Relaxed structures: CoRh2O4

Biaxial strain was applied to CoRh2O4 in the (001) plane. Positive strain is tensile. Indices refer to the conventional cell of the ordered crystal (Fd-3m). The atoms and the rest of the lattice relaxed, so that the only stress is the imposed one.

CoRh2O4 (Fd-3m), -0.75% biaxial strain in the (001) plane, spin-polarized, relaxed in PBE (Quantum ESPRESSO):
{"group": "I4_1/amd", "origin": 2, "cell": {"a": 6.009, "c": 8.635}, "sites": [["Co", "4b", 0, 0.25, 0.375], ["O", "16h", 0, 0.0146, 0.7602], ["Rh", "8c", 0, 0, 0]]}

CoRh2O4 (Fd-3m), -1.5% biaxial strain in the (001) plane, spin-polarized, relaxed in PBE (Quantum ESPRESSO):
{"group": "I4_1/amd", "origin": 2, "cell": {"a": 5.964, "c": 8.706}, "sites": [["Co", "4b", 0, 0.25, 0.375], ["O", "16h", 0, 0.0123, 0.7619], ["Rh", "8c", 0, 0, 0]]}

CoRh2O4 (Fd-3m), -2.25% biaxial strain in the (001) plane, spin-polarized, relaxed in PBE (Quantum ESPRESSO):
{"group": "I4_1/amd", "origin": 2, "cell": {"a": 5.919, "c": 8.777}, "sites": [["Co", "4b", 0, 0.25, 0.375], ["O", "16h", 0, 0.0099, 0.7636], ["Rh", "8c", 0, 0, 0]]}

CoRh2O4 (Fd-3m), -2.25% biaxial strain in the (001) plane, other dimensions held, spin-polarized, relaxed in PBE (Quantum ESPRESSO):
{"group": "I4_1/amd", "origin": 2, "cell": {"a": 5.919, "c": 8.563}, "sites": [["Co", "4b", 0, 0.25, 0.375], ["O", "16h", 0, 0.0116, 0.7602], ["Rh", "8c", 0, 0, 0]]}
